Relaxed structures: Cd5ZnS4Se2

In Cd5ZnS4Se2, one Cd atom in 20 (next to 2 S and 2 Se) was replaced by Al, In or Hg. All runs used one cell of 48 atoms, in which the atoms and the lattice relaxed.

Al substituting for Cd (next to 2 S and 2 Se) in Cd5ZnS4Se2 (Pmm2), 1 in 20, relaxed in r2SCAN:
48
Lattice="-8.2966 -0.0048 -5.8688 8.2966 -0.0048 -5.8688 0 -12.5071 -0.0102" pbc="T T T"
Cd -0.008 -10.429 -11.661
Zn -0.055 -6.311 -11.677
Cd -0.023 -2.076 -11.655
S -2.109 -2.093 -10.205
S 2.074 -2.07 -10.214
S 2.074 -10.223 -10.096
Cd -2.075 -8.279 -8.943
Al 2.074 -8.26 -8.919
Cd -2.14 -4.283 -8.906
Cd 2.074 -4.261 -8.909
Cd 2.074 -12.5 -8.75
Cd -2.131 -0.006 -8.75
Se 0.151 -8.221 -7.44
Se 3.998 -8.221 -7.44
S -4.179 -12.492 -7.25
S -0.021 -12.499 -7.335
S 4.169 -12.499 -7.335
Se -4.125 -8.246 -7.286
Se -0.022 -4.271 -7.319
Se 4.17 -4.271 -7.319
Se -4.179 -4.31 -7.215
Cd 0.037 -10.44 -5.876
Cd 4.111 -10.44 -5.876
Zn 0.055 -6.232 -5.882
Zn 4.093 -6.232 -5.882
Cd -4.14 -10.424 -5.793
Zn -4.093 -6.306 -5.808
Cd -4.126 -2.072 -5.786
Cd 0.006 -2.062 -5.843
Cd 4.143 -2.062 -5.843
S -2.007 -6.28 -4.651
S 6.155 -6.28 -4.651
S 2.074 -6.257 -4.628
S -6.222 -6.455 -4.486
S -2.031 -10.436 -4.392
S 2.074 -10.421 -4.368
S 6.179 -10.436 -4.392
S 2.074 -2.08 -4.359
S -2.039 -2.088 -4.337
Cd -2.074 -8.274 -3.075
Cd 2.074 -8.255 -3.034
Cd -2.009 -4.279 -3.037
Cd 2.074 -4.248 -3.026
Cd -2.018 -0.001 -2.881
Cd 2.074 -0.006 -2.886
S 0.031 -12.487 -1.382
Se -0.023 -8.242 -1.417
Se 0.031 -4.305 -1.347

Al substituting for Cd (next to 2 S and 2 Se) in Cd5ZnS4Se2 (Pmm2), 1 in 20, relaxed in PBEsol:
48
Lattice="-8.2285 -0.004 -5.8233 8.2285 -0.004 -5.8233 0 -12.394 -0.0085" pbc="T T T"
Cd -0.009 -10.335 -11.573
Zn -0.047 -6.247 -11.582
Cd -0.021 -2.052 -11.566
S -2.089 -2.07 -10.129
S 2.057 -2.053 -10.137
S 2.057 -10.155 -10.032
Cd -2.057 -8.204 -8.874
Al 2.057 -8.19 -8.85
Cd -2.119 -4.239 -8.837
Cd 2.057 -4.219 -8.835
Cd -2.111 -12.398 -8.691
Cd 2.057 -12.391 -8.68
Se 0.135 -8.153 -7.368
Se 3.979 -8.153 -7.368
S -0.021 -12.388 -7.279
S 4.135 -12.388 -7.279
Se -0.023 -4.228 -7.261
Se 4.137 -4.228 -7.261
S -4.143 -12.379 -7.198
Se -4.092 -8.172 -7.231
Se -4.143 -4.261 -7.166
Cd 0.036 -10.352 -5.825
Cd 4.078 -10.352 -5.825
Cd -4.105 -10.331 -5.75
Zn -4.067 -6.243 -5.758
Zn 0.05 -6.177 -5.827
Zn 4.064 -6.177 -5.827
Cd 0.005 -2.039 -5.795
Cd 4.11 -2.039 -5.795
Cd -4.093 -2.048 -5.742
S -1.997 -6.219 -4.608
S 2.057 -6.2 -4.585
S 6.111 -6.219 -4.608
S -6.171 -6.377 -4.46
S -2.016 -10.343 -4.357
S 6.13 -10.343 -4.357
S 2.057 -10.33 -4.333
S -2.025 -2.066 -4.306
S 2.057 -2.058 -4.329
Cd -2.057 -8.2 -3.051
Cd 2.057 -8.183 -3.011
Cd -1.995 -4.235 -3.014
Cd 2.057 -4.205 -3.005
Cd -2.003 -12.394 -2.868
Cd 2.057 -0.007 -2.862
S 0.029 -12.375 -1.375
Se -0.022 -8.168 -1.408
Se 0.029 -4.257 -1.342

Al substituting for Cd (next to 2 S and 2 Se) in Cd5ZnS4Se2 (Pmm2), 1 in 20, relaxed in HSE06:
48
Lattice="-8.3171 -0.004 -5.8849 8.3171 -0.004 -5.8849 0 -12.5329 -0.0084" pbc="T T T"
Cd -0.012 -10.45 -11.696
Zn -0.061 -6.32 -11.716
Cd -0.018 -2.072 -11.688
S -2.111 -2.091 -10.239
S 2.079 -2.075 -10.24
S 2.079 -10.247 -10.127
Cd -2.079 -8.301 -8.969
Al 2.079 -8.284 -8.943
Cd -2.143 -4.276 -8.928
Cd 2.079 -4.264 -8.922
Cd -2.134 -12.537 -8.783
Cd 2.079 -12.528 -8.768
Se 0.152 -8.25 -7.464
Se 4.006 -8.25 -7.464
S -0.02 -12.527 -7.354
S 4.179 -12.527 -7.354
S -4.187 -12.516 -7.273
Se -4.134 -8.27 -7.311
Se -0.023 -4.272 -7.34
Se 4.181 -4.272 -7.34
Se -4.188 -4.305 -7.242
Cd 0.038 -10.471 -5.886
Cd 4.121 -10.471 -5.886
Zn 0.057 -6.246 -5.898
Zn 4.102 -6.246 -5.898
Cd 0.006 -2.062 -5.854
Cd 4.153 -2.062 -5.854
Cd -4.147 -10.446 -5.811
Zn -4.098 -6.316 -5.831
Cd -4.141 -2.068 -5.803
S -2.012 -6.289 -4.645
S 2.079 -6.27 -4.623
S 6.171 -6.289 -4.645
S -6.238 -6.468 -4.482
S -2.036 -10.459 -4.405
S 6.195 -10.459 -4.405
S 2.079 -10.446 -4.383
S -2.048 -2.087 -4.354
S 2.079 -2.08 -4.373
Cd -2.08 -8.297 -3.084
Cd 2.079 -8.282 -3.04
Cd -2.016 -4.272 -3.043
Cd 2.079 -4.247 -3.032
Cd -2.025 -12.533 -2.898
Cd 2.079 -0.005 -2.891
S 0.029 -12.512 -1.388
Se -0.025 -8.266 -1.426
Se 0.03 -4.301 -1.357

In substituting for Cd (next to 2 S and 2 Se) in Cd5ZnS4Se2 (Pmm2), 1 in 20, relaxed in r2SCAN:
48
Lattice="-8.3098 -0.0018 -5.9006 8.3098 -0.0018 -5.9006 0 -12.5469 -0.0039" pbc="T T T"
Cd -0.022 -10.485 -11.772
Cd -0.01 -2.074 -11.752
S -2.08 -10.47 -10.282
S 2.077 -10.444 -10.266
S -2.082 -2.087 -10.279
S 2.077 -2.077 -10.293
Cd -2.106 -8.286 -8.983
Cd -2.092 -4.264 -8.955
In 2.077 -8.285 -8.944
Cd 2.077 -4.235 -8.95
Cd -2.086 -0.013 -8.802
Cd 2.077 -0.03 -8.787
Se -4.151 -8.261 -7.315
Se -0.002 -8.262 -7.329
Se 4.157 -8.262 -7.329
Se -4.162 -4.292 -7.31
Se -0.005 -4.287 -7.329
Se 4.16 -4.287 -7.329
S -4.161 -0.001 -7.33
S -0.005 -0.004 -7.337
S 4.16 -0.004 -7.337
Cd -4.133 -10.483 -5.871
Zn -4.113 -6.274 -5.882
Zn 8.268 -6.274 -5.882
Zn 0.017 -6.241 -5.863
Zn 4.137 -6.241 -5.863
Cd -4.145 -2.072 -5.852
Cd 0.001 -2.076 -5.855
Cd 4.154 -2.076 -5.855
Cd 0.007 -10.513 -5.842
Cd 4.148 -10.513 -5.842
S -6.232 -6.293 -4.63
S -2.059 -6.275 -4.65
S 2.077 -6.275 -4.644
S 6.214 -6.275 -4.65
S -2.075 -10.468 -4.382
S 2.077 -10.457 -4.375
S -2.073 -2.085 -4.379
S 2.077 -2.084 -4.382
Cd -2.049 -8.284 -3.082
Cd -2.063 -4.262 -3.055
Cd 2.077 -4.259 -3.054
Cd 2.077 -8.276 -3.049
Cd -2.069 -0.011 -2.902
Cd 2.077 -0.008 -2.906
Se -0.004 -8.259 -1.414
Se 0.007 -4.29 -1.409
S 0.006 0.001 -1.43

In substituting for Cd (next to 2 S and 2 Se) in Cd5ZnS4Se2 (Pmm2), 1 in 20, relaxed in PBEsol:
48
Lattice="-8.2424 -0.0016 -5.8511 8.2424 -0.0016 -5.8511 0 -12.4347 -0.0034" pbc="T T T"
Cd -0.022 -10.393 -11.672
Cd -0.01 -2.05 -11.652
S -2.064 -10.379 -10.199
S 2.061 -10.359 -10.186
S -2.066 -2.066 -10.195
S 2.061 -2.059 -10.209
Cd -2.09 -8.215 -8.911
In 2.061 -8.214 -8.864
Cd -2.077 -4.222 -8.88
Cd 2.061 -4.196 -8.874
Cd -2.072 -0.012 -8.729
Cd 2.061 -0.031 -8.713
Se -4.117 -8.191 -7.255
Se -0.012 -8.193 -7.262
Se 4.134 -8.193 -7.262
Se -0.006 -4.243 -7.27
Se 4.127 -4.243 -7.27
S -4.128 -0.001 -7.271
S -0.006 -0.006 -7.281
S 4.127 -0.006 -7.281
Se -4.129 -4.247 -7.249
Cd -4.099 -10.391 -5.821
Cd 0.009 -10.423 -5.794
Cd 4.113 -10.423 -5.794
Zn -4.082 -6.217 -5.826
Zn 0.017 -6.184 -5.808
Zn 4.104 -6.184 -5.808
Zn 8.203 -6.217 -5.826
Cd 0.001 -2.053 -5.805
Cd 4.12 -2.053 -5.805
Cd -4.111 -2.049 -5.8
S -6.182 -6.231 -4.592
S -2.043 -6.217 -4.606
S 2.061 -6.218 -4.599
S 6.164 -6.217 -4.606
S -2.057 -10.377 -4.347
S 2.061 -10.366 -4.34
S -2.055 -2.065 -4.344
S 2.061 -2.063 -4.348
Cd -2.031 -8.213 -3.06
Cd 2.061 -8.206 -3.025
Cd -2.045 -4.22 -3.029
Cd 2.061 -4.217 -3.03
Cd -2.05 -0.011 -2.878
Cd 2.061 -0.008 -2.881
Se -0.004 -8.189 -1.404
Se 0.008 -4.245 -1.398
S 0.006 0 -1.42

In substituting for Cd (next to 2 S and 2 Se) in Cd5ZnS4Se2 (Pmm2), 1 in 20, relaxed in HSE06:
48
Lattice="-8.3317 -0.0011 -5.9145 8.3317 -0.0011 -5.9145 0 -12.573 -0.0023" pbc="T T T"
Cd -0.025 -10.507 -11.798
Cd -0.009 -2.072 -11.779
S -2.088 -10.496 -10.311
S 2.083 -10.46 -10.289
S -2.089 -2.087 -10.307
S 2.083 -2.078 -10.318
Cd -2.112 -8.312 -9.004
In 2.083 -8.309 -8.965
Cd -2.098 -4.263 -8.973
Cd 2.083 -4.236 -8.966
Cd -2.092 -0.011 -8.823
Cd 2.083 -0.027 -8.807
Se 0.006 -8.287 -7.356
Se 4.16 -8.287 -7.356
Se -0.005 -4.285 -7.35
Se 4.171 -4.285 -7.35
S -0.004 -0.005 -7.358
S 4.17 -0.005 -7.358
Se -4.161 -8.286 -7.337
Se -4.173 -4.29 -7.329
S -4.171 -0.001 -7.349
Cd -4.141 -10.505 -5.884
Cd 0.009 -10.536 -5.857
Cd 4.157 -10.536 -5.857
Zn -4.119 -6.288 -5.896
Zn 0.021 -6.253 -5.877
Zn 4.145 -6.253 -5.877
Zn 8.285 -6.288 -5.896
Cd -4.156 -2.071 -5.864
Cd 0.001 -2.074 -5.867
Cd 4.165 -2.074 -5.867
S -6.249 -6.313 -4.618
S -2.061 -6.286 -4.643
S 2.083 -6.286 -4.635
S 6.227 -6.286 -4.643
S -2.078 -10.495 -4.396
S 2.083 -10.485 -4.388
S -2.077 -2.086 -4.392
S 2.083 -2.085 -4.395
Cd -2.054 -8.311 -3.09
Cd 2.083 -8.305 -3.055
Cd -2.068 -4.262 -3.059
Cd 2.083 -4.259 -3.056
Cd -2.074 -0.01 -2.909
Cd 2.083 -0.007 -2.91
Se -0.005 -8.285 -1.422
Se 0.007 -4.289 -1.415
S 0.006 0 -1.434

Hg substituting for Cd (next to 2 S and 2 Se) in Cd5ZnS4Se2 (Pmm2), 1 in 20, relaxed in r2SCAN:
48
Lattice="-8.276 0.0011 -5.8957 8.276 0.0011 -5.8957 0 -12.5186 0.0022" pbc="T T T"
Zn -0.006 -6.257 -11.769
Cd 0 -10.448 -11.746
Cd 0.001 -2.064 -11.747
S -2.067 -10.442 -10.265
S 2.069 -10.448 -10.274
S -2.068 -2.076 -10.269
S 2.069 -2.074 -10.268
Cd -2.07 -8.26 -8.953
Hg 2.069 -8.233 -8.94
Cd -2.067 -4.254 -8.948
Cd 2.069 -4.253 -8.946
Cd 2.069 -12.515 -8.794
Cd -2.067 0 -8.796
Se -4.137 -8.241 -7.311
Se -0.018 -8.244 -7.294
Se 4.156 -8.244 -7.294
Se -4.137 -4.274 -7.312
Se 0.001 -4.278 -7.309
Se 4.137 -4.278 -7.309
S -4.136 0.001 -7.325
S 0.001 -0.003 -7.323
S 4.137 -0.003 -7.323
Zn -4.132 -6.258 -5.874
Zn 0.001 -6.256 -5.864
Zn 4.137 -6.256 -5.864
Cd -4.139 -2.066 -5.852
Cd 0.002 -10.459 -5.844
Cd 4.136 -10.459 -5.844
Cd -4.138 -10.449 -5.85
Cd 0 -2.069 -5.85
Cd 4.138 -2.069 -5.85
S -6.207 -6.239 -4.659
S -2.07 -6.257 -4.639
S 2.069 -6.259 -4.638
S 6.208 -6.257 -4.639
S -2.071 -10.443 -4.37
S 2.069 -10.442 -4.366
S -2.07 -2.077 -4.373
S 2.069 -2.078 -4.371
Cd -2.068 -8.261 -3.057
Cd 2.069 -8.26 -3.05
Cd -2.071 -4.255 -3.052
Cd 2.069 -4.257 -3.052
Cd -2.071 -0.001 -2.9
Cd 2.069 -0.002 -2.898
Se -0.001 -8.242 -1.415
Se -0.001 -4.275 -1.417
S -0.002 -0.001 -1.429

Hg substituting for Cd (next to 2 S and 2 Se) in Cd5ZnS4Se2 (Pmm2), 1 in 20, relaxed in PBEsol:
48
Lattice="-8.2089 0.0007 -5.8455 8.2089 0.0007 -5.8455 0 -12.4097 0.0015" pbc="T T T"
Zn -0.005 -6.203 -11.662
Cd 0 -10.363 -11.646
Cd 0.001 -2.044 -11.647
S -2.05 -10.353 -10.18
S 2.052 -10.359 -10.189
S -2.051 -2.057 -10.183
S 2.052 -2.055 -10.184
Cd -2.055 -8.191 -8.878
Hg 2.052 -8.171 -8.866
Cd -2.05 -4.215 -8.872
Cd 2.052 -4.213 -8.872
Cd 2.052 -12.407 -8.721
Cd -2.05 -0.001 -8.721
Se -4.103 -4.234 -7.251
S -4.103 0 -7.266
S 0.001 -0.002 -7.263
S 4.103 -0.002 -7.263
Se -4.104 -8.174 -7.249
Se -0.018 -8.176 -7.234
Se 4.123 -8.176 -7.234
Se 0.001 -4.237 -7.248
Se 4.103 -4.237 -7.248
Cd -4.104 -10.363 -5.801
Cd 0 -10.371 -5.794
Cd 4.104 -10.371 -5.794
Zn -4.1 -6.204 -5.817
Zn 0 -6.201 -5.808
Zn 4.104 -6.201 -5.808
Cd -4.105 -2.045 -5.802
Cd 0 -2.047 -5.8
Cd 4.104 -2.047 -5.8
S -6.157 -6.186 -4.612
S -2.054 -6.203 -4.595
S 2.052 -6.205 -4.595
S 6.158 -6.203 -4.595
S -2.055 -10.353 -4.335
S 2.052 -10.353 -4.333
S -2.053 -2.058 -4.338
S 2.052 -2.058 -4.337
Cd -2.049 -8.192 -3.032
Cd 2.052 -8.191 -3.026
Cd -2.055 -4.215 -3.027
Cd 2.052 -4.218 -3.027
Cd -2.055 -0.001 -2.876
Cd 2.052 -0.002 -2.875
Se 0 -8.174 -1.403
Se -0.001 -4.235 -1.406
S -0.002 -0.001 -1.421

Hg substituting for Cd (next to 2 S and 2 Se) in Cd5ZnS4Se2 (Pmm2), 1 in 20, relaxed in HSE06:
48
Lattice="-8.3044 0.0005 -5.9066 8.3044 0.0005 -5.9066 0 -12.5356 0.0011" pbc="T T T"
Cd 0 -10.468 -11.767
Zn -0.004 -6.268 -11.788
Cd 0 -2.064 -11.768
S -2.075 -10.46 -10.292
S 2.076 -10.463 -10.297
S -2.076 -2.077 -10.293
S 2.076 -2.075 -10.293
Cd -2.078 -8.281 -8.967
Hg 2.076 -8.263 -8.951
Cd -2.075 -4.253 -8.961
Cd 2.076 -4.252 -8.961
Cd 2.076 -12.533 -8.812
Cd -2.075 0 -8.812
Se -4.152 -8.262 -7.33
Se -0.015 -8.263 -7.318
Se 4.167 -8.263 -7.318
Se -4.152 -4.273 -7.33
Se 0.001 -4.274 -7.329
Se 4.152 -4.274 -7.329
S -4.151 0 -7.343
S 0.001 -0.002 -7.342
S 4.151 -0.002 -7.342
Cd -4.152 -10.468 -5.86
Cd 0.001 -10.476 -5.857
Cd 4.151 -10.476 -5.857
Zn -4.148 -6.269 -5.882
Zn 0.002 -6.264 -5.876
Zn 4.151 -6.264 -5.876
Cd -4.153 -2.065 -5.861
Cd 0 -2.067 -5.86
Cd 4.152 -2.067 -5.86
S -6.228 -6.256 -4.643
S -2.076 -6.266 -4.632
S 2.076 -6.267 -4.631
S 6.229 -6.266 -4.632
S -2.077 -10.46 -4.385
S 2.076 -10.459 -4.383
S -2.077 -2.077 -4.386
S 2.076 -2.077 -4.385
Cd -2.074 -8.281 -3.06
Cd 2.076 -8.28 -3.054
Cd -2.077 -4.253 -3.054
Cd 2.076 -4.254 -3.054
Cd -2.077 -0.001 -2.905
Cd 2.076 -0.001 -2.904
Se -0.001 -8.262 -1.423
Se -0.001 -4.273 -1.423
S -0.001 0 -1.436
